Relaxed structures: Al2B4N3P3

In Al2B4N3P3, a fraction x of the Al atoms was replaced by Ga. Every composition used one cell of 12 atoms with 2 of these sites, and the atoms and the lattice relaxed.

Al2B4N3P3 (Cm), unstable to distortion according to a learned potential, relaxed in PBEsol (VASP):
{"group": "Cm", "cell": {"a": 14.23, "b": 2.874, "c": 8.826, "beta": 120.94}, "sites": [["Al", "2a", 0.0383, 0.5, 0.4279], ["Al", "2a", 0.3431, 0, 0.5792], ["B", "2a", 0.0977, 0, 0.8734], ["B", "2a", 0.2393, 0.5, 0.2554], ["B", "2a", 0.3069, 0, 0.8249], ["B", "2a", 0.4303, 0.5, 0.1006], ["N", "2a", 0.0014, 0, 0.2851], ["N", "2a", 0.2646, 0, 0.3324], ["N", "2a", 0.3921, 0, 0.0069], ["P", "2a", 0.1544, 0.5, 0.0074], ["P", "2a", 0.2368, 0.5, 0.6749], ["P", "2a", 0.4954, 0.5, 0.632]]}

Ga2B4N3P3 (Cm), unstable to distortion according to a learned potential, relaxed in PBEsol (VASP):
{"group": "Cm", "cell": {"a": 14.508, "b": 2.895, "c": 9.121, "beta": 123.3}, "sites": [["B", "2a", 0.0941, 0, 0.8667], ["B", "2a", 0.2293, 0.5, 0.247], ["B", "2a", 0.3086, 0, 0.8334], ["B", "2a", 0.4305, 0.5, 0.1085], ["Ga", "2a", 0.0506, 0.5, 0.4395], ["Ga", "2a", 0.3462, 0, 0.5734], ["N", "2a", 0.0053, 0, 0.2904], ["N", "2a", 0.2535, 0, 0.3209], ["N", "2a", 0.3913, 0, 0.0155], ["P", "2a", 0.1475, 0.5, 0.0006], ["P", "2a", 0.2466, 0.5, 0.6799], ["P", "2a", 0.4965, 0.5, 0.6241]]}
